Orthorhombic In2Au4SbBi from first principles

The starting structure is a calculated one from the Alexandria database (agm004850999).

How was it computed?
PBEsol: plane-wave DFT (VASP), gave the structure
HSE06: hybrid DFT (VASP), at the PBEsol geometry
PET-OMat-S: machine-learned potential, relaxed for itself

Computing times, on virtual CPUs of a shared Intel Xeon server
Method | k-points | One run
PBEsol (VASP) | 7×7×7 | not given
r2SCAN (GPAW) | 7×7×7 | 4.7 min on 8 CPUs
SCAN+rVV10 (VASP) | 7×7×7 | not given
HSE06 (VASP) | 6×6×6 | not given
PET-OMat-S | n/a | under 1 s on 1 CPU
One run is the wall time to compute the 8-atom cell from scratch, at fixed geometry with those k-points, plus any analysis of its bands, orbitals and charges, which differs between methods. HSE06 (VASP) takes its exact exchange from every second k-point along each axis.

HSE06 tends to make a metal's bands too wide and its moments too large, so a GGA is often nearer to measurement. The density of states is a broadened average over interpolated bands, and can be 20% or more from the value at the Fermi level itself.

Where are the atoms?
The crystal is orthorhombic (Fmmm). Its primitive cell in extended XYZ format, in Å:
8
Lattice="-4.2038 0 5.7247 0 3.8334 5.7247 -4.2038 3.8334 0" pbc="T T T"
In -6.306 5.75 8.587
In -2.102 1.917 2.862
Sb -4.204 3.833 5.725
Au -2.102 1.917 5.725
Au -2.102 1.917 0
Au -4.204 3.833 2.925
Au -4.204 3.833 8.524
Bi 0 0 0

What does the calculation predict?
Property | PBEsol | HSE06 | PET-OMat-S
Formation energy (eV/atom) | −0.079 | n/a | −0.093
Volume per atom (Å³) | 23.06 | n/a | 24.51
Bulk modulus (GPa) | n/a | n/a | 60
Density of states at E_F (states/eV per atom) | 0.43 | 0.29 | n/a
Highest phonon at Γ (cm⁻¹) | 134 | n/a | 126

It has no band gap in PBEsol. It has none in HSE06 either. With 10×10×10 k-points in place of 7×7×7, PBEsol gives a density of states at E_F of 0.38 states/eV per atom. Local-orbital AM05 in the program SIESTA disagrees on the formation energy, giving 0.049 eV/atom.

What is known of its stability?
At 0 K, PBEsol finds a vibration that is very soft or unstable. r2SCAN in the program GPAW and SCAN+rVV10 in the program VASP relax the crystal into a higher symmetry, or very nearly so.